Relaxed structures: Hf2SnO6

In Hf2SnO6, every Sn atom was replaced by Ti, Ge or Nb. Each began in the structure of Hf2SnO6, and the atoms and the lattice relaxed within its symmetry.

Hf2GeO6 (P-3m1), unstable to distortion according to a learned potential, relaxed in PBEsol:
{"group": "P-3m1", "cell": {"a": 3.516, "c": 8.562}, "sites": [["Ge", "1b", 0, 0, 0.5], ["Hf", "2d", "1/3", "2/3", 0.1759], ["O", "2c", 0, 0, 0.2662], ["O", "2d", "1/3", "2/3", 0.4279], ["O", "2d", "1/3", "2/3", 0.9125]]}

Hf2NbO6 (P-3m1), unstable to distortion according to a learned potential, relaxed in PBEsol:
{"group": "P-3m1", "cell": {"a": 3.536, "c": 8.731}, "sites": [["Hf", "2d", "1/3", "2/3", 0.1686], ["Nb", "1b", 0, 0, 0.5], ["O", "2c", 0, 0, 0.2535], ["O", "2d", "1/3", "2/3", 0.4204], ["O", "2d", "1/3", "2/3", 0.9167]]}

Hf2GeO6 (P-3m1), held on the lattice of Hf2SnO6, relaxed in PBEsol:
{"group": "P-3m1", "cell": {"a": 3.541, "c": 8.945}, "sites": [["Ge", "1b", 0, 0, 0.5], ["Hf", "2d", "1/3", "2/3", 0.1749], ["O", "2c", 0, 0, 0.264], ["O", "2d", "1/3", "2/3", 0.4246], ["O", "2d", "1/3", "2/3", 0.9132]]}
